Relaxed structures from a DFT study of Se on O's site in Al2O3 (R-3c)

They can include metastable forms and reference structures, such as a clean host or a free molecule. Learned potentials proposed many of the starting structures, and made any amorphous part.

A periodic cell (Al32O47Se, charge +5, atomic moments summing to 0.8 μB), relaxed in r2SCAN:
80
Lattice="-4.7595 -8.2436 0 -9.5189 0 0 -4.7595 -2.7479 -8.6638" pbc="T T T"
Al -9.509 -5.474 -8.661
Al -14.247 -8.215 -8.428
Al -9.477 -8.169 -8.394
Al -11.864 -4.158 -8.399
Al -7.189 -4.086 -8.402
Al -4.745 -2.718 -8.307
O -13.358 -9.606 -7.599
O -8.559 -9.585 -7.626
O -15.915 -8.276 -7.642
O -11.144 -8.322 -7.636
O -13.523 -6.726 -7.602
O -6.219 -5.455 -7.649
O -13.531 -4.208 -7.629
O -11.19 -2.625 -7.581
O -6.41 -2.604 -7.646
O -8.777 -6.729 -7.537
O -10.962 -5.479 -7.539
O -8.786 -4.211 -7.539
Al -11.878 -6.872 -6.745
Al -7.112 -6.788 -6.749
Al -9.525 -2.727 -6.736
Al -16.562 -9.445 -6.428
Al -11.934 -9.618 -6.341
Al -14.241 -5.503 -6.346
Al -9.509 -5.483 -6.143
O -15.04 -9.72 -5.461
O -12.605 -8.113 -5.456
O -15.197 -6.831 -5.465
O -5.579 -4.048 -5.49
O -10.289 -9.612 -5.438
O -7.873 -8.171 -5.426
O -10.447 -6.858 -5.38
O -7.847 -5.595 -5.388
O -12.637 -5.524 -5.412
O -10.264 -3.99 -5.385
O -8.047 -2.727 -5.42
Se -4.525 -2.733 -5.216
Al -14.276 -8.221 -4.705
Al -9.485 -8.163 -4.513
Al -7.188 -4.097 -4.511
Al -11.76 -4.285 -4.419
Al -11.885 -6.926 -4.094
Al -7.11 -6.834 -4.103
Al -9.52 -2.724 -4.113
O -6.199 -8.222 -3.303
O -13.535 -6.978 -3.297
O -11.192 -2.844 -3.271
O -8.788 -1.247 -3.303
O -10.97 -8.253 -3.205
O -8.761 -6.974 -3.244
O -11.152 -5.439 -3.194
O -6.382 -5.375 -3.214
O -8.598 -4.096 -3.246
O -3.803 -4.133 -3.207
O -6.399 -2.849 -3.207
O -4.003 -1.257 -3.221
Al -4.745 -2.743 -2.473
Al -9.483 -5.489 -2.409
Al -4.724 -5.548 -2.434
Al -7.191 -1.372 -2.44
Al -2.33 -1.304 -2.44
Al -14.266 -8.235 -2.164
Al -9.494 -8.175 -1.905
Al -11.847 -4.149 -1.866
Al -7.178 -4.121 -1.912
O -5.424 -4.104 -1.161
O -3.213 -2.64 -1.16
O -5.589 -1.453 -1.151
O -7.847 -8.361 -1.098
O -10.221 -6.744 -1.075
O -12.835 -5.48 -1.086
O -8.053 -5.48 -1.092
O -10.219 -4.216 -1.105
O -7.842 -2.601 -1.09
O -12.72 -8.329 -1.025
O -5.422 -6.849 -1.02
O -10.364 -1.273 -1.041
Al -11.848 -6.816 -0.309
Al -7.177 -6.839 -0.271
Al -9.493 -2.778 -0.278

A periodic cell (Al76O113Se), relaxed in r2SCAN:
190
Lattice="7.1392 9.6176 4.3319 11.8987 -1.3739 -4.3319 -4.7595 10.9915 -4.3319" pbc="T T T"
O 8.065 11.053 -7.682
O 7.827 8.126 -7.634
O 5.436 9.733 -7.618
Al 7.051 9.673 -6.869
Al 9.723 11.267 -6.394
Al 4.719 11.001 -6.257
Al 7.139 6.888 -6.237
O 11.283 10.937 -5.462
O 8.804 12.565 -5.457
O 8.79 4.192 -5.404
O 6.217 5.491 -5.414
O 10.989 5.481 -5.411
O 4.011 6.742 -5.415
O 8.802 6.667 -5.37
O 6.341 8.324 -5.397
O 11.283 8.302 -5.366
O 1.644 8.352 -5.417
O 3.818 9.613 -5.416
Se 8.754 9.619 -5.418
O 1.645 10.883 -5.413
O 6.341 10.904 -5.432
O 4.014 12.482 -5.416
O 6.219 13.728 -5.413
O 10.992 13.76 -5.422
O 8.793 15.038 -5.424
Al 7.127 4.109 -4.574
Al 11.919 4.125 -4.577
Al -0.004 8.25 -4.575
Al 4.72 8.222 -4.575
Al 7.142 12.339 -4.589
Al 2.378 12.365 -4.568
Al 11.934 12.393 -4.565
Al 9.522 16.493 -4.566
Al 9.721 7.968 -4.435
Al 11.887 1.405 -4.123
Al 9.503 5.385 -4.078
Al 4.761 5.493 -4.095
Al -2.377 9.645 -4.084
Al 2.378 9.62 -4.095
Al 11.931 9.62 -4.081
Al 4.766 13.734 -4.087
Al 9.521 13.742 -4.1
Al 11.884 17.845 -4.108
Al 7.049 9.559 -3.964
O 10.236 1.261 -3.268
O 12.631 2.883 -3.268
O 5.681 4.116 -3.26
O 3.109 5.385 -3.26
O 3.29 8.238 -3.255
O 0.739 9.503 -3.252
O -1.568 11.174 -3.342
O 10.439 12.345 -3.269
O 0.938 12.383 -3.263
O 7.87 13.625 -3.26
O -1.619 13.757 -3.32
O 10.248 15.219 -3.253
O 12.812 16.485 -3.252
O 8.045 0 -3.249
O 7.866 2.846 -3.246
O 10.451 4.084 -3.24
O 7.864 5.352 -3.231
O 12.639 5.383 -3.248
O 10.278 6.853 -3.178
O 0.731 6.98 -3.25
O 5.479 6.97 -3.233
O 8.066 8.179 -3.15
O 12.838 8.234 -3.233
O -1.46 8.266 -3.23
O 10.33 9.437 -3.156
O 5.437 9.498 -3.212
O 3.108 11.105 -3.249
O 7.826 11.108 -3.195
O 12.639 11.109 -3.247
O 5.673 12.364 -3.244
O 3.118 13.633 -3.246
O 12.633 13.63 -3.248
O 5.491 15.219 -3.242
O 15.012 15.228 -3.234
O 8.062 16.485 -3.242
O 10.244 17.746 -3.25
Al 9.517 2.727 -2.398
Al 4.758 2.751 -2.426
Al 14.27 2.859 -2.419
Al 7.128 6.834 -2.376
Al 11.936 6.849 -2.368
Al -2.375 6.867 -2.398
Al 2.388 6.864 -2.414
Al 0.034 10.993 -2.417
Al 4.743 11.006 -2.389
Al 9.52 10.966 -2.414
Al 14.282 10.995 -2.404
Al 2.392 15.117 -2.401
Al 7.141 15.105 -2.41
Al 11.899 15.114 -2.407
Al 9.509 19.231 -2.406
Al 4.759 0.005 -1.927
Al 2.392 4.132 -1.945
Al 7.147 4.109 -1.925
Al 11.889 4.115 -1.918
Al 0.032 8.222 -1.936
Al 4.753 8.24 -1.913
Al 9.506 8.234 -1.854
Al 14.28 8.248 -1.926
Al 2.386 12.379 -1.925
Al 7.138 12.365 -1.923
Al 11.895 12.357 -1.925
Al 16.662 12.354 -1.931
Al 0.023 16.5 -1.926
Al 4.766 16.491 -1.915
Al 9.51 16.482 -1.929
O 4.034 1.512 -1.113
O 6.225 2.749 -1.09
O 1.462 2.769 -1.126
O -0.723 4.018 -1.092
O 4.051 4.034 -1.108
O 8.796 4.004 -1.078
O 1.663 5.611 -1.092
O 6.419 5.597 -1.077
O 11.186 5.588 -1.058
O 15.93 5.609 -1.085
O 3.843 6.871 -1.085
O 13.364 6.872 -1.072
O 1.674 8.124 -1.087
O 6.401 8.125 -1.065
O 11.172 8.108 -1.054
O 15.92 8.131 -1.091
O 4.027 9.731 -1.074
O 8.785 9.73 -1.066
O 13.546 9.728 -1.083
O 1.487 10.996 -1.083
O 6.207 10.993 -1.072
O 10.975 10.989 -1.08
O 15.729 10.988 -1.09
O 13.545 12.249 -1.083
O 4.032 12.261 -1.079
O 8.795 12.252 -1.086
O 11.168 13.844 -1.094
O 1.677 13.87 -1.079
O 6.412 13.85 -1.084
O 3.848 15.12 -1.073
O 8.594 15.11 -1.09
O 1.664 16.383 -1.078
O 6.413 16.377 -1.074
O 4.039 17.975 -1.08
O 6.217 19.238 -1.086
O 8.602 6.848 -1.041
Al 2.367 1.385 -0.313
Al 16.646 9.621 -0.257
Al 9.517 13.737 -0.253
Al 4.768 5.507 -0.245
Al 9.528 5.481 -0.223
Al 2.387 9.617 -0.238
Al 7.129 9.616 -0.235
Al 11.898 9.614 -0.239
Al 4.764 13.744 -0.24
Al 2.383 17.867 -0.242
Al 4.796 2.776 0.204
Al 2.387 6.886 0.23
Al 4.757 10.993 0.246
Al 9.518 10.995 0.237
Al 14.271 10.988 0.24
Al 2.395 15.123 0.25
Al 7.14 15.114 0.236
Al 7.151 6.867 0.257
Al 11.897 6.865 0.26
O 5.504 4.247 1.077
O 3.321 5.535 1.074
O 8.069 5.492 1.098
O 5.5 6.763 1.088
O 10.251 6.752 1.098
O 3.116 8.359 1.08
O 7.868 8.358 1.088
O 12.625 8.354 1.089
O 5.681 9.62 1.083
O 10.44 9.618 1.083
O 3.111 10.885 1.087
O 7.866 10.88 1.078
O 12.625 10.88 1.078
O 5.49 12.482 1.079
O 10.248 12.482 1.069
O 3.307 13.741 1.085
O 8.062 13.746 1.069
O 5.492 15.006 1.086
Al 4.76 8.248 1.921
Al 9.519 8.241 1.929
Al 7.146 12.371 1.908
Al 7.131 9.621 2.4
O 6.209 8.245 3.24
O 8.787 9.506 3.231
O 6.398 11.111 3.229

A periodic cell (Al76O113Se, charge +2), relaxed in r2SCAN:
190
Lattice="7.1392 9.6176 4.3319 11.8987 -1.3739 -4.3319 -4.7595 10.9915 -4.3319" pbc="T T T"
O 7.912 11.001 -7.82
O 7.835 8.123 -7.63
O 5.398 9.725 -7.629
Al 7.019 9.688 -6.94
Al 7.155 6.881 -6.257
Al 4.722 11 -6.276
Se 9.094 9.745 -5.903
Al 10.11 11.784 -5.91
O 6.428 10.855 -5.453
O 10.97 13.586 -5.453
O 8.791 4.227 -5.414
O 6.225 5.506 -5.414
O 10.985 5.494 -5.413
O 8.82 6.742 -5.401
O 4.031 6.75 -5.43
O 11.316 8.306 -5.352
O 1.654 8.352 -5.421
O 6.446 8.388 -5.419
O 3.838 9.612 -5.426
O 1.642 10.876 -5.407
O 11.481 10.916 -5.351
O 4.027 12.471 -5.411
O 8.713 12.66 -5.412
O 6.202 13.738 -5.42
O 8.794 15.056 -5.445
Al 7.14 4.127 -4.567
Al 11.902 4.134 -4.591
Al 0.011 8.237 -4.579
Al 4.737 8.224 -4.595
Al 2.379 12.354 -4.573
Al 7.106 12.358 -4.593
Al 9.519 16.506 -4.578
Al 9.703 8.056 -4.444
Al 12.097 12.397 -4.433
Al 11.819 1.41 -4.165
Al -2.411 9.522 -4.164
Al 9.509 5.434 -4.088
Al 4.766 5.494 -4.093
Al 2.392 9.612 -4.104
Al 4.757 13.737 -4.094
Al 9.487 13.78 -4.057
Al 11.869 17.836 -4.123
Al 7.005 9.573 -4.028
Al 12.002 9.608 -4.024
O 7.928 11.027 -3.385
O 10.211 1.26 -3.264
O 12.575 2.883 -3.291
O 3.116 5.379 -3.265
O 7.868 5.38 -3.252
O 12.637 5.382 -3.255
O 0.74 6.976 -3.256
O 5.502 6.99 -3.271
O 3.304 8.232 -3.265
O 8.1 8.259 -3.298
O 0.748 9.491 -3.253
O 3.11 11.102 -3.253
O 5.699 12.34 -3.265
O 10.45 12.335 -3.307
O -1.671 13.684 -3.26
O 5.488 15.219 -3.252
O 10.265 15.215 -3.268
O 8.065 16.474 -3.253
O 12.816 16.493 -3.253
O 10.237 17.739 -3.258
O 8.034 0.002 -3.249
O 7.858 2.861 -3.237
O 5.677 4.125 -3.249
O 10.431 4.109 -3.244
O 10.275 6.906 -3.192
O -1.45 8.231 -3.248
O 12.862 8.226 -3.217
O 5.433 9.502 -3.24
O 10.319 9.472 -3.235
O 12.683 11.109 -3.179
O 0.911 12.352 -3.237
O 3.109 13.62 -3.249
O 7.856 13.614 -3.235
O 12.675 13.643 -3.225
O 15.025 15.243 -3.243
O -1.714 10.941 -3.09
Al 14.165 2.928 -2.5
Al 9.502 2.74 -2.406
Al 4.748 2.755 -2.415
Al -2.362 6.863 -2.403
Al 2.397 6.859 -2.425
Al 7.149 6.864 -2.419
Al 11.938 6.852 -2.373
Al 4.748 10.997 -2.393
Al 9.539 10.966 -2.416
Al 14.325 10.988 -2.371
Al 2.397 15.113 -2.409
Al 7.134 15.116 -2.405
Al 11.912 15.122 -2.401
Al 9.504 19.231 -2.413
Al 0.136 10.937 -2.342
Al 2.377 4.13 -1.957
Al 0.017 16.465 -1.955
Al 4.742 0.004 -1.905
Al 7.135 4.113 -1.925
Al 11.851 4.138 -1.924
Al 0.042 8.205 -1.936
Al 4.758 8.233 -1.93
Al 9.538 8.238 -1.872
Al 14.285 8.245 -1.919
Al 2.42 12.374 -1.919
Al 7.135 12.385 -1.922
Al 11.921 12.352 -1.857
Al 16.66 12.37 -1.939
Al 4.77 16.484 -1.938
Al 9.514 16.486 -1.933
O 6.202 2.732 -1.082
O 1.437 2.787 -1.135
O -0.741 4.031 -1.107
O 4.026 4.002 -1.092
O 8.782 4.005 -1.08
O 1.659 5.608 -1.095
O 6.416 5.602 -1.094
O 11.171 5.605 -1.066
O 15.932 5.567 -1.095
O 3.853 6.857 -1.102
O 8.598 6.867 -1.091
O 13.361 6.875 -1.074
O 1.687 8.121 -1.093
O 6.425 8.129 -1.116
O 11.182 8.125 -1.067
O 15.918 8.108 -1.101
O 4.058 9.723 -1.082
O 8.795 9.726 -1.102
O 13.557 9.729 -1.063
O 1.554 10.969 -1.064
O 6.245 10.985 -1.118
O 10.98 10.981 -1.08
O 15.733 11.002 -1.084
O 8.797 12.24 -1.126
O 4.06 12.255 -1.09
O 13.559 12.258 -1.051
O 11.172 13.844 -1.098
O 1.73 13.866 -1.061
O 6.412 13.858 -1.091
O 3.862 15.126 -1.082
O 8.604 15.111 -1.099
O 1.643 16.361 -1.081
O 6.418 16.38 -1.09
O 4.012 17.954 -1.106
O 6.206 19.236 -1.058
O 3.977 1.459 -1.015
Al 4.772 5.491 -0.267
Al 7.141 9.611 -0.253
Al 16.625 9.611 -0.277
Al 9.516 13.736 -0.261
Al 2.351 17.854 -0.259
Al 2.259 1.418 -0.247
Al 9.514 5.488 -0.241
Al 2.432 9.593 -0.231
Al 11.908 9.608 -0.222
Al 4.777 13.741 -0.244
Al 4.768 2.741 0.21
Al 2.384 6.888 0.209
Al 7.142 6.864 0.23
Al 4.773 10.99 0.241
Al 9.521 10.987 0.235
Al 2.452 15.139 0.249
Al 7.143 15.116 0.23
Al 11.899 6.864 0.259
Al 14.263 10.997 0.263
O 8.065 13.74 1.048
O 5.488 4.217 1.084
O 3.314 5.518 1.06
O 8.062 5.492 1.075
O 5.496 6.744 1.069
O 10.245 6.757 1.084
O 3.124 8.342 1.072
O 7.867 8.352 1.065
O 12.613 8.35 1.099
O 5.688 9.604 1.054
O 10.437 9.618 1.084
O 3.133 10.878 1.097
O 7.872 10.876 1.061
O 12.607 10.881 1.105
O 5.495 12.486 1.053
O 10.248 12.471 1.067
O 3.32 13.745 1.092
O 5.498 15.007 1.078
Al 4.767 8.233 1.903
Al 9.51 8.247 1.898
Al 7.137 12.368 1.882
Al 7.127 9.624 2.388
O 6.206 8.24 3.231
O 8.794 9.488 3.239
O 6.345 11.12 3.163

A periodic cell (Al76O113Se, charge +4), relaxed in r2SCAN:
190
Lattice="7.1392 9.6176 4.3319 11.8987 -1.3739 -4.3319 -4.7595 10.9915 -4.3319" pbc="T T T"
Al 7.139 9.625 -8.222
O 7.899 8.111 -7.624
O 5.452 9.713 -7.627
O 8.076 11.049 -7.636
Al 9.582 11.128 -6.398
Al 7.145 6.83 -6.326
Al 4.724 10.978 -6.311
O 6.315 8.279 -5.502
O 6.383 11.023 -5.465
O 8.783 4.235 -5.413
O 6.224 5.505 -5.421
O 10.957 5.493 -5.405
O 4.036 6.769 -5.413
O 8.768 6.807 -5.404
O 11.139 8.343 -5.409
O 1.645 8.364 -5.411
O 3.85 9.622 -5.411
O 1.641 10.879 -5.414
O 11.116 10.88 -5.42
O 8.772 12.428 -5.408
O 4.034 12.457 -5.415
O 6.212 13.74 -5.406
O 10.966 13.739 -5.423
O 8.792 14.99 -5.413
Se 7.387 9.615 -5.128
Al 7.123 4.114 -4.573
Al 11.907 4.135 -4.575
Al 0.005 8.234 -4.578
Al 2.376 12.359 -4.574
Al 11.892 12.373 -4.568
Al 9.504 16.483 -4.57
Al 4.704 8.245 -4.525
Al 7.139 12.448 -4.511
Al 9.659 8.042 -4.422
Al 11.879 1.457 -4.079
Al 9.515 5.404 -4.074
Al 4.76 5.504 -4.093
Al -2.325 9.578 -4.074
Al 2.35 9.627 -4.09
Al 11.89 9.625 -4.093
Al 4.745 13.732 -4.083
Al 9.537 13.758 -4.083
Al 11.834 17.82 -4.075
O 8.036 -0.012 -3.258
O 10.225 1.253 -3.275
O 0.698 9.511 -3.25
O 10.187 9.482 -3.304
O -1.647 13.686 -3.289
O 10.257 15.238 -3.255
O 15.023 15.213 -3.255
O 12.831 16.469 -3.282
O 7.858 2.843 -3.246
O 12.641 2.874 -3.245
O 5.686 4.133 -3.246
O 10.449 4.081 -3.247
O 7.875 5.347 -3.241
O 3.113 5.402 -3.248
O 12.631 5.371 -3.246
O 10.272 6.887 -3.19
O 0.718 6.983 -3.247
O 5.481 6.995 -3.239
O 8.12 8.118 -3.155
O -1.457 8.222 -3.242
O 12.784 8.242 -3.244
O 3.273 8.251 -3.239
O 5.415 9.521 -3.187
O -1.7 11.118 -3.212
O 3.071 11.106 -3.24
O 12.6 11.102 -3.247
O 7.918 11.184 -3.161
O 0.894 12.373 -3.244
O 5.69 12.376 -3.226
O 10.451 12.385 -3.246
O 3.099 13.612 -3.241
O 12.634 13.627 -3.248
O 7.882 13.655 -3.237
O 5.491 15.208 -3.236
O 8.065 16.491 -3.246
O 10.225 17.752 -3.245
Al 7.148 9.602 -2.68
Al 9.506 2.725 -2.397
Al 4.764 2.764 -2.408
Al 14.287 2.812 -2.411
Al -2.366 6.843 -2.406
Al 7.117 6.766 -2.397
Al 11.936 6.836 -2.382
Al 2.356 6.867 -2.41
Al -0.01 10.995 -2.406
Al 4.69 11.039 -2.41
Al 9.586 11.031 -2.401
Al 14.255 10.99 -2.401
Al 2.38 15.096 -2.398
Al 7.143 15.141 -2.402
Al 11.9 15.112 -2.408
Al 9.491 19.232 -2.399
Al 4.757 0.01 -1.924
Al 2.398 4.15 -1.933
Al 7.142 4.089 -1.919
Al 11.889 4.115 -1.919
Al -0.002 8.233 -1.935
Al 4.679 8.253 -1.907
Al 14.251 8.254 -1.924
Al 2.351 12.371 -1.921
Al 7.175 12.434 -1.89
Al 11.908 12.383 -1.92
Al 16.641 12.356 -1.925
Al 0.01 16.484 -1.925
Al 4.759 16.456 -1.918
Al 9.52 16.49 -1.919
Al 9.534 8.149 -1.846
O 6.442 8.253 -1.2
O 8.665 9.687 -1.199
O 6.3 10.908 -1.186
O 4.022 1.487 -1.088
O 6.212 2.743 -1.079
O 1.441 2.772 -1.12
O -0.737 3.985 -1.085
O 4.039 4.022 -1.081
O 8.784 3.993 -1.075
O 1.649 5.613 -1.085
O 6.405 5.625 -1.073
O 11.178 5.594 -1.069
O 15.951 5.62 -1.085
O 3.833 6.88 -1.073
O 13.354 6.869 -1.08
O 1.635 8.135 -1.085
O 11.161 8.131 -1.071
O 15.919 8.118 -1.109
O 13.531 9.73 -1.075
O 1.422 10.997 -1.079
O 10.947 10.965 -1.09
O 15.723 10.986 -1.094
O 4.043 12.242 -1.076
O 13.538 12.249 -1.079
O 1.639 13.844 -1.076
O 6.411 13.854 -1.064
O 11.175 13.857 -1.081
O 3.832 15.098 -1.068
O 8.595 15.122 -1.084
O 1.652 16.368 -1.091
O 6.405 16.377 -1.079
O 4.041 17.975 -1.105
O 6.182 19.262 -1.069
O 8.583 6.827 -1.022
O 4.006 9.748 -1.049
O 8.812 12.259 -1.039
Al 2.4 1.45 -0.299
Al 16.577 9.619 -0.255
Al 2.407 17.795 -0.264
Al 4.749 5.506 -0.238
Al 9.538 5.452 -0.219
Al 2.338 9.617 -0.234
Al 11.895 9.609 -0.231
Al 4.76 13.74 -0.233
Al 9.531 13.775 -0.235
Al 7.129 9.618 -0.142
Al 4.789 2.775 0.232
Al 2.369 6.877 0.234
Al 14.249 10.995 0.247
Al 2.381 15.084 0.247
Al 7.138 15.12 0.24
Al 7.171 6.81 0.273
Al 11.9 6.858 0.253
Al 4.691 10.988 0.257
Al 9.542 11.05 0.265
O 5.495 4.257 1.081
O 3.32 5.529 1.087
O 8.07 5.468 1.106
O 10.255 6.737 1.087
O 5.518 6.813 1.087
O 3.076 8.362 1.079
O 7.866 8.355 1.08
O 12.595 8.359 1.096
O 5.672 9.616 1.079
O 10.372 9.619 1.087
O 3.071 10.881 1.09
O 7.863 10.882 1.079
O 12.595 10.878 1.08
O 5.51 12.423 1.087
O 10.259 12.499 1.093
O 3.307 13.719 1.086
O 8.072 13.762 1.077
O 5.491 14.976 1.096
Al 4.694 8.247 1.914
Al 9.541 8.19 1.915
Al 7.165 12.42 1.908
Al 7.13 9.618 2.278
O 6.309 8.334 3.35
O 8.659 9.547 3.356
O 6.44 10.977 3.355

A periodic cell (Al76O113Se, charge +1, atomic moments summing to 0.8 μB), relaxed in r2SCAN:
190
Lattice="7.1392 9.6176 4.3319 11.8987 -1.3739 -4.3319 -4.7595 10.9915 -4.3319" pbc="T T T"
O 8.067 11.048 -7.655
O 5.412 9.735 -7.619
O 7.868 8.19 -7.542
Al 6.998 9.713 -6.856
Al 9.751 11.302 -6.421
Al 4.697 11.005 -6.26
Al 7.132 6.882 -6.226
O 11.278 10.939 -5.463
O 8.806 12.542 -5.459
O 8.785 4.204 -5.406
O 6.213 5.494 -5.412
O 10.982 5.488 -5.406
O 4.011 6.74 -5.421
O 8.804 6.693 -5.368
O 6.349 8.342 -5.387
O 11.278 8.302 -5.366
O 1.642 8.351 -5.419
O 3.816 9.613 -5.417
Se 8.819 9.618 -5.417
O 1.642 10.883 -5.413
O 6.349 10.885 -5.444
O 4.016 12.482 -5.412
O 6.217 13.725 -5.416
O 10.986 13.754 -5.427
O 8.788 15.027 -5.423
Al 7.12 4.108 -4.573
Al 11.918 4.125 -4.577
Al -0.003 8.247 -4.578
Al 4.697 8.214 -4.575
Al 7.135 12.344 -4.601
Al 2.376 12.365 -4.568
Al 11.94 12.398 -4.563
Al 9.518 16.49 -4.568
Al 9.752 7.936 -4.409
Al 11.882 1.407 -4.123
Al 9.498 5.374 -4.072
Al 4.755 5.487 -4.094
Al -2.367 9.642 -4.097
Al 2.374 9.621 -4.097
Al 11.949 9.623 -4.081
Al 4.765 13.732 -4.085
Al 9.524 13.739 -4.099
Al 11.873 17.846 -4.112
Al 6.998 9.517 -3.977
O 10.234 1.257 -3.262
O 12.629 2.88 -3.266
O 5.68 4.116 -3.26
O 3.104 5.384 -3.264
O 0.727 6.98 -3.25
O 3.283 8.234 -3.257
O 0.736 9.504 -3.253
O 7.868 11.042 -3.29
O -1.589 11.169 -3.303
O 5.686 12.345 -3.252
O 10.441 12.342 -3.273
O 0.934 12.385 -3.265
O 7.869 13.601 -3.263
O -1.619 13.773 -3.344
O 10.248 15.219 -3.258
O 10.238 17.744 -3.25
O 8.037 0.004 -3.248
O 7.865 2.849 -3.247
O 10.449 4.081 -3.239
O 7.861 5.355 -3.233
O 12.638 5.381 -3.246
O 10.278 6.837 -3.154
O 5.476 6.973 -3.24
O 8.066 8.184 -3.176
O 12.833 8.233 -3.231
O -1.46 8.269 -3.226
O 10.31 9.442 -3.195
O 5.413 9.495 -3.212
O 3.101 11.106 -3.249
O 12.639 11.111 -3.247
O 3.118 13.631 -3.244
O 12.634 13.634 -3.249
O 5.489 15.214 -3.241
O 15.012 15.252 -3.232
O 8.06 16.477 -3.243
O 12.824 16.502 -3.244
Al 9.512 2.728 -2.398
Al 4.754 2.752 -2.432
Al 14.268 2.872 -2.427
Al 7.122 6.832 -2.377
Al 11.942 6.844 -2.358
Al -2.372 6.869 -2.399
Al 2.384 6.861 -2.415
Al 0.051 10.993 -2.415
Al 4.734 11.005 -2.386
Al 9.531 10.968 -2.402
Al 14.284 10.996 -2.403
Al 2.391 15.117 -2.4
Al 7.138 15.101 -2.41
Al 11.897 15.116 -2.409
Al 9.503 19.228 -2.408
Al 4.758 0.006 -1.929
Al 2.388 4.134 -1.95
Al 7.145 4.109 -1.924
Al 11.883 4.116 -1.918
Al 0.036 8.22 -1.939
Al 4.746 8.238 -1.909
Al 14.279 8.25 -1.925
Al 2.388 12.384 -1.924
Al 7.129 12.368 -1.929
Al 11.896 12.36 -1.924
Al 16.658 12.359 -1.932
Al 0.023 16.499 -1.929
Al 4.761 16.494 -1.91
Al 9.505 16.479 -1.93
Al 9.5 8.225 -1.84
O 4.028 1.507 -1.108
O 6.223 2.747 -1.093
O 1.455 2.769 -1.126
O -0.728 4.02 -1.092
O 4.049 4.033 -1.117
O 8.795 4.003 -1.078
O 1.659 5.61 -1.093
O 6.416 5.598 -1.077
O 15.931 5.608 -1.084
O 3.841 6.87 -1.087
O 13.362 6.872 -1.071
O 1.672 8.125 -1.086
O 6.402 8.126 -1.072
O 11.167 8.112 -1.058
O 15.922 8.132 -1.095
O 4.028 9.732 -1.072
O 8.784 9.727 -1.074
O 13.544 9.729 -1.083
O 1.485 10.996 -1.082
O 6.219 10.986 -1.093
O 10.973 10.983 -1.088
O 15.728 10.992 -1.09
O 8.784 12.241 -1.107
O 13.542 12.25 -1.084
O 4.034 12.26 -1.082
O 6.407 13.85 -1.089
O 11.165 13.842 -1.096
O 1.676 13.87 -1.08
O 3.846 15.126 -1.069
O 8.59 15.104 -1.095
O 1.658 16.385 -1.073
O 6.409 16.379 -1.074
O 4.028 17.987 -1.06
O 6.214 19.243 -1.08
O 11.184 5.587 -1.05
O 8.596 6.847 -1.042
Al 2.361 1.392 -0.326
Al 16.639 9.625 -0.262
Al 9.512 13.733 -0.259
Al 4.765 5.507 -0.248
Al 9.524 5.476 -0.218
Al 2.39 9.615 -0.236
Al 7.128 9.614 -0.234
Al 11.898 9.612 -0.238
Al 4.761 13.745 -0.24
Al 2.374 17.864 -0.235
Al 4.802 2.782 0.193
Al 2.385 6.889 0.227
Al 4.756 10.994 0.246
Al 9.514 10.99 0.239
Al 14.266 10.99 0.239
Al 2.397 15.129 0.249
Al 7.137 15.115 0.233
Al 7.146 6.865 0.26
Al 11.895 6.861 0.266
O 5.504 4.249 1.077
O 3.32 5.54 1.071
O 8.067 5.495 1.103
O 5.498 6.767 1.089
O 10.247 6.754 1.103
O 3.112 8.36 1.08
O 7.867 8.357 1.089
O 12.62 8.353 1.089
O 5.68 9.621 1.083
O 10.434 9.617 1.083
O 3.108 10.887 1.085
O 7.864 10.882 1.076
O 12.619 10.879 1.076
O 5.488 12.481 1.076
O 10.243 12.478 1.063
O 3.305 13.747 1.086
O 8.058 13.744 1.063
O 5.49 15.007 1.086
Al 4.757 8.249 1.92
Al 9.516 8.244 1.927
Al 7.141 12.373 1.905
Al 7.129 9.623 2.399
O 8.784 9.509 3.24
O 6.399 11.11 3.235
O 6.219 8.253 3.26
